Relaxed structures: Pb10SSeTe8

In Pb10SSeTe8, every Pb atom was replaced by Ge, Cd or Sn. Each began in the structure of Pb10SSeTe8, and the atoms and the lattice relaxed within its symmetry.

Sn10SSeTe8 (C2/m), held on the lattice of Pb10SSeTe8, relaxed in PBEsol (GPAW):
{"group": "C2/m", "cell": {"a": 31.94, "b": 4.496, "c": 9.005, "beta": 98.11}, "sites": [["S", "2b", 0, 0.5, 0], ["Se", "2d", 0, 0.5, 0.5], ["Sn", "4i", 0.0001, 0, 0.7534], ["Sn", "4i", 0.0908, 0.5, 0.0454], ["Sn", "4i", 0.0946, 0.5, 0.5477], ["Sn", "4i", 0.2016, 0, 0.3499], ["Sn", "4i", 0.2023, 0, 0.8516], ["Te", "4i", 0.0994, 0, 0.2994], ["Te", "4i", 0.0995, 0, 0.8001], ["Te", "4i", 0.1982, 0.5, 0.099], ["Te", "4i", 0.1989, 0.5, 0.5995]]}
